Cu5S4Te (R3m)

This crystal was built from Zn5S4Te (R3m; itself made from ZnS by substitution) by replacing Zn by Mg, then replacing Mg by Cu.

The geometry is from r2SCAN (our DFT code, 500 eV cutoff) under symmetry constraints. Values from the hybrid HSE06 (our DFT code), PBEsol (our DFT code) and the machine-learned potential MACE-MPA-0 follow a separate relaxation.

Computing times, on virtual CPUs of a shared AMD EPYC server
Method | k-points | One run
r2SCAN (our DFT code) | 9×9×9 | 2.9 min on 1 CPU
PBEsol (our DFT code) | 9×9×9 | 2.1 min on 1 CPU
rMS-RPBEl (VASP) | 9×9×9 | not given
HSE06 (our DFT code) | 9×9×9 | 78 s on 16 CPUs
MACE-MPA-0 | n/a | under 1 s on 1 CPU
One run is the wall time to compute the 10-atom cell from scratch, at fixed geometry with those k-points, plus any analysis of its bands, orbitals and charges, which differs between methods.

The formation energy's elemental references include the S8 molecule. HSE06 tends to make a metal's bands too wide and its moments too large, so a GGA is often nearer to measurement. The density of states is a broadened average over interpolated bands, and can be 20% or more from the value at the Fermi level itself.

The crystal is trigonal, R3m (No. 160, hexagonal axes), with a = 3.691 Å, c = 47.173 Å. Its sites are S 3a (0, 0, 0.6811), 3a (0, 0, 0.0781), 3a (0, 0, 0.2222), 3a (0, 0, 0.9514); Cu 3a (0, 0, 0.7291), 3a (0, 0, 0.1243), 3a (0, 0, 0.5416), 3a (0, 0, 0.2699), 3a (0, 0, 0.9989); Te 3a (0, 0, 0.4867).

Property | r2SCAN | HSE06 | PBEsol | MACE-MPA-0
Formation energy (eV/atom) | −0.235 | −0.073 | −0.172 | −0.163
Volume per atom (Å³) | 18.56 | 18.74 | 18.06 | 19.31
Bulk modulus (GPa) | n/a | n/a | n/a | 68
Density of states at E_F (states/eV per atom) | 0.78 | 0.60 | 0.76 | n/a
Highest phonon at Γ (cm⁻¹) | 345 | n/a | 354 | 325

It has no band gap in r2SCAN, and the states at the Fermi level are mainly S p and Cu d. It has none in HSE06 either.

At 0 K, r2SCAN finds no imaginary vibration at the zone centre.